Relaxed structures: LiPbN

In LiPbN, every N atom was replaced by P or As. Each began in the structure of LiPbN, and the atoms and the lattice relaxed within its symmetry.

LiPbN (P42/mmc), unstable to distortion according to a learned potential, relaxed in PBEsol (VASP):
{"group": "P4_2/mmc", "cell": {"a": 3.824, "c": 6.803}, "sites": [["Li", "2b", 0.5, 0.5, 0], ["N", "2c", 0, 0.5, 0], ["Pb", "2e", 0, 0, 0.25]]}
